Relaxed structures: SnGe4Si7

One point defect at a time was put into SnGe4Si7: Si vacancy (site 2 of 7); Sn-on-Si antisite (site 5 of 7); Sn interstitial. The perfect cell has 36 atoms. Its lattice was held, and the atoms relaxed.

A neutral Si vacancy (site 2 of 7) in SnGe4Si7 (P3m1), 36-atom cell, spin-polarized, relaxed in r2SCAN (VASP):
{"group": "P31m", "cell": {"a": 6.854, "c": 19.473}, "sites": [["Ge", "1a", 0, 0, 0.916], ["Ge", "2b", "1/3", "2/3", 0.9173], ["Ge", "3c", 0, 0.2488, 0.4679], ["Ge", "3c", 0, 0.3327, 0.9612], ["Ge", "3c", 0, 0.6672, 0.1265], ["Si", "1a", 0, 0, 0.7911], ["Si", "2b", "1/3", "2/3", 0.2902], ["Si", "2b", "1/3", "2/3", 0.7929], ["Si", "3c", 0, 0.3275, 0.5921], ["Si", "3c", 0, 0.3331, 0.0854], ["Si", "3c", 0, 0.6476, 0.2514], ["Si", "3c", 0, 0.6644, 0.7536], ["Si", "3c", 0, 0.6646, 0.6312], ["Sn", "1a", 0, 0, 0.3014], ["Sn", "2b", "1/3", "2/3", 0.4256]]}

A neutral Si vacancy (site 2 of 7) in SnGe4Si7 (P3m1), 36-atom cell, spin-polarized, relaxed in PBEsol (GPAW) (doubtful):
{"group": "P31m", "cell": {"a": 6.849, "c": 19.499}, "sites": [["Ge", "1a", 0, 0, 0.9149], ["Ge", "2b", "1/3", "2/3", 0.9163], ["Ge", "3c", 0, 0.2409, 0.4653], ["Ge", "3c", 0, 0.3327, 0.9619], ["Ge", "3c", 0, 0.6681, 0.1287], ["Si", "1a", 0, 0, 0.7895], ["Si", "2b", "1/3", "2/3", 0.2919], ["Si", "2b", "1/3", "2/3", 0.7914], ["Si", "3c", 0, 0.328, 0.59], ["Si", "3c", 0, 0.3336, 0.0863], ["Si", "3c", 0, 0.6518, 0.2539], ["Si", "3c", 0, 0.6644, 0.7518], ["Si", "3c", 0, 0.6648, 0.6291], ["Sn", "1a", 0, 0, 0.31], ["Sn", "2b", "1/3", "2/3", 0.4269]]}

A neutral Sn-on-Si antisite (site 5 of 7) in SnGe4Si7 (P3m1), 36-atom cell, relaxed in r2SCAN (VASP):
{"group": "P31m", "cell": {"a": 6.854, "c": 19.473}, "sites": [["Ge", "1a", 0, 0, 0.4594], ["Ge", "1a", 0, 0, 0.9581], ["Ge", "2b", "1/3", "2/3", 0.4717], ["Ge", "2b", "1/3", "2/3", 0.9574], ["Ge", "3c", 0, 0.3328, 0.1198], ["Ge", "3c", 0, 0.6678, 0.9147], ["Si", "1a", 0, 0, 0.08], ["Si", "2b", "1/3", "2/3", 0.08], ["Si", "2b", "1/3", "2/3", 0.594], ["Si", "3c", 0, 0.3322, 0.2431], ["Si", "3c", 0, 0.3361, 0.7546], ["Si", "3c", 0, 0.3546, 0.6342], ["Si", "3c", 0, 0.6641, 0.2803], ["Si", "3c", 0, 0.6679, 0.7921], ["Sn", "1a", 0, 0, 0.5913], ["Sn", "3c", 0, 0.659, 0.4129]]}

A neutral Sn-on-Si antisite (site 5 of 7) in SnGe4Si7 (P3m1), 36-atom cell, relaxed in PBEsol (GPAW):
{"group": "P31m", "cell": {"a": 6.849, "c": 19.499}, "sites": [["Ge", "1a", 0, 0, 0.4606], ["Ge", "1a", 0, 0, 0.9581], ["Ge", "2b", "1/3", "2/3", 0.4718], ["Ge", "2b", "1/3", "2/3", 0.9573], ["Ge", "3c", 0, 0.3328, 0.1198], ["Ge", "3c", 0, 0.6679, 0.9146], ["Si", "1a", 0, 0, 0.0801], ["Si", "2b", "1/3", "2/3", 0.08], ["Si", "2b", "1/3", "2/3", 0.5946], ["Si", "3c", 0, 0.3321, 0.2431], ["Si", "3c", 0, 0.3361, 0.7549], ["Si", "3c", 0, 0.3546, 0.6347], ["Si", "3c", 0, 0.6643, 0.2798], ["Si", "3c", 0, 0.668, 0.7918], ["Sn", "1a", 0, 0, 0.5924], ["Sn", "3c", 0, 0.6592, 0.4118]]}

A neutral Sn interstitial in SnGe4Si7 (P3m1), 36-atom cell, relaxed in r2SCAN (VASP):
37
Lattice="5.9356 -3.4269 0 5.9356 3.4269 0 0 0 19.4733" pbc="T T T"
Si 3.991 -2.223 1.485
Si 7.964 -2.225 1.474
Si 5.995 1.199 1.494
Ge 5.988 -3.352 2.196
Ge 4.021 0.078 2.214
Ge 7.981 0.048 2.26
Si 6.031 -3.285 4.557
Si 4.083 0.119 4.582
Si 8.057 0.107 4.65
Si 2.073 -1.01 5.209
Si 6.07 -1.003 5.312
Si 10.055 -1.033 5.354
Sn 3.032 -0.876 7.6
Sn 5.136 2.828 7.751
Sn 6.053 -1.266 7.906
Ge 8.245 -2.035 9.346
Ge 9.167 0.277 9.367
Ge 4.857 0.601 9.443
Sn 7.215 2.074 9.801
Si 7.639 -2.425 11.69
Si 9.61 0.952 11.66
Si 5.597 0.956 11.804
Si 3.63 -0.194 12.446
Si 7.641 -0.145 12.449
Si 11.59 -0.145 12.41
Si 11.695 -0.075 14.739
Si 3.763 -0.104 14.761
Si 7.729 -0.085 14.765
Si 9.73 -1.224 15.431
Si 5.763 -1.219 15.454
Si 7.735 2.205 15.456
Ge 5.86 -1.162 17.811
Ge 9.832 -1.161 17.798
Ge 7.836 2.269 17.808
Ge 7.86 -2.291 18.599
Ge 5.883 1.128 18.618
Ge 9.824 1.131 18.607

A neutral Sn interstitial in SnGe4Si7 (P3m1), 36-atom cell, relaxed in PBEsol (GPAW):
37
Lattice="5.9313 -3.4245 0 5.9313 3.4245 0 0 0 19.4987" pbc="T T T"
Si 7.91 -2.279 1.496
Si 5.951 1.134 1.52
Si 9.858 1.126 1.492
Ge 5.925 -3.412 2.215
Ge 3.967 -0.003 2.21
Ge 7.917 -0.02 2.334
Si 3.945 -0.018 4.581
Si 11.8 0.017 4.586
Si 7.904 -0.037 4.754
Si 7.852 2.293 5.255
Si 5.89 -1.148 5.391
Si 3.974 2.226 5.415
Sn 2.955 -0.446 7.552
Sn 5.415 2.658 7.651
Sn 5.868 -1.253 8.047
Ge 9.398 0.536 9.189
Ge 8.258 -1.761 9.295
Ge 4.847 0.767 9.551
Sn 7.348 2.2 9.907
Si 9.721 1.004 11.589
Si 7.731 -2.379 11.668
Si 5.705 1.022 11.862
Si 3.717 -0.167 12.421
Si 7.755 -0.091 12.415
Si 11.68 -0.075 12.429
Si 3.8 -0.103 14.751
Si 7.777 -0.079 14.754
Si 11.727 -0.063 14.759
Si 3.83 2.195 15.43
Si 5.797 -1.208 15.454
Si 7.764 2.204 15.457
Ge 5.846 -1.184 17.829
Ge 3.887 2.226 17.811
Ge 7.822 2.243 17.824
Ge 7.838 -2.316 18.63
Ge 9.797 1.089 18.624
Ge 5.87 1.095 18.653
